K2Sr3La2O7 (Immm)

K2Sr3La2O7 was derived from K2Ba3La2O7 (Immm; itself made from Ba3Sr4O7 by substitution) by replacing Ba by Sr.

VASP relaxed the cell in PBEsol, with PBE PAW potentials (O, K_sv, Sr_sv, La), a 520 eV cutoff, Gaussian smearing of 0.02 eV. A copy was also relaxed with the machine-learned potential MACE-MPA-0.

Computing times, on virtual CPUs of a shared server
Method | k-points | One run
PBEsol (VASP) | 6×6×6 | 3.5 min on 8 CPUs
MACE-MPA-0 | n/a | under 1 s on 1 CPU
One run is the wall time to compute the 14-atom cell from scratch, at fixed geometry with those k-points, plus any analysis of its bands, orbitals and charges, which differs between methods.

Property | PBEsol | MACE-MPA-0
Band gap (eV) | 2.10 | n/a
Formation energy (eV/atom) | −2.680 | −2.738
Volume per atom (Å³) | 18.18 | 19.12
Bulk modulus (GPa) | n/a | 66
Harmonic-mean electron mass (m_e) | 1.122 | n/a

In PBEsol the gap is indirect; the valence edge is mainly O p; the conduction edge is mainly La d and Sr d.

At 0 K, MACE-MPA-0 finds no imaginary vibration in a supercell of 56 atoms.

The crystal is orthorhombic (Immm). Its primitive cell in POSCAR format:
K2Sr3La2O7
1.0
-3.7619 0 0
0 4.9744 0
1.8809 -2.4872 -13.6044
O K Sr La
7 2 3 2
Direct
0.3814 0.3814 0.7627
0.6186 0.6186 0.2373
0.5 0.5 0
0.8029 0.8029 0.6058
0.1971 0.1971 0.3942
0.937 0.937 0.8739
0.063 0.063 0.1261
0.2246 0.7246 0.4492
0.7754 0.2754 0.5508
0.6454 0.1454 0.2908
0.3546 0.8546 0.7092
0.5 0 0
0.071 0.571 0.142
0.929 0.429 0.858

K has 4 O at 2.60 to 2.84 Å; Sr has 6 O at 2.35 to 2.93 Å; La has 6 O at 2.28 to 2.70 Å.